Monoclinic Ta2Nb4C3 from first principles

This crystal was built from Ta2Nb4C3 (C2/m; itself made from Nb2C by substitution) by rearranging the Nb and Ta atoms into a pattern of space group Cm.

How was it computed?
LDA: plane-wave DFT, gave the structure
SevenNet-0: machine-learned potential, relaxed for itself
r2SCAN: meta-GGA DFT, at the LDA geometry

Computing times, on virtual CPUs of a shared Intel Xeon (Granite Rapids) server
Method | k-points | One run
LDA | 10×10×5 | 3.7 min on 1 CPU
r2SCAN | 10×10×5 | 3.6 min on 1 CPU
SevenNet-0 | n/a | under 1 s on 1 CPU
One run is the wall time to compute the 9-atom cell from scratch, at fixed geometry with those k-points, plus any analysis of its bands, orbitals and charges, which differs between methods.

The density of states is a broadened average over interpolated bands, and can be 20% or more from the value at the Fermi level itself. The formation energy's elemental references include diamond-cubic C. The k-mesh alone can make changes of about 3% in the density of states, so its trend here is hardly resolved.

Where are the atoms?
Monoclinic, Cm (No. 8), with a = 11.177 Å, b = 3.088 Å, c = 7.263 Å, β = 104.0°
C 2a (0.3349, 0, 0.166), 2a (0.0006, 0, 0.499), 2a (0.6684, 0, 0.834)
Nb 2a (0.6947, 0, 0.140), 2a (0.3616, 0, 0.473), 2a (0.6399, 0, 0.528), 2a (0.0281, 0, 0.806)
Ta 2a (0.3071, 0, 0.861), 2a (0.9736, 0, 0.194)

What does the calculation predict?
Method | Formation energy (eV/atom) | Volume per atom (Å³) | Bulk modulus (GPa) | Density of states at E_F (states/eV per atom)
LDA | −0.569 | 13.51 | n/a | 0.38
SevenNet-0 | −0.567 | 14.23 | 227 | n/a
r2SCAN | n/a | n/a | n/a | 0.26

It has no band gap in LDA, and the states at the Fermi level are mainly Nb d and Ta d.

What is known of its stability?
At 0 K, SevenNet-0 finds no imaginary vibration in a supercell of 72 atoms.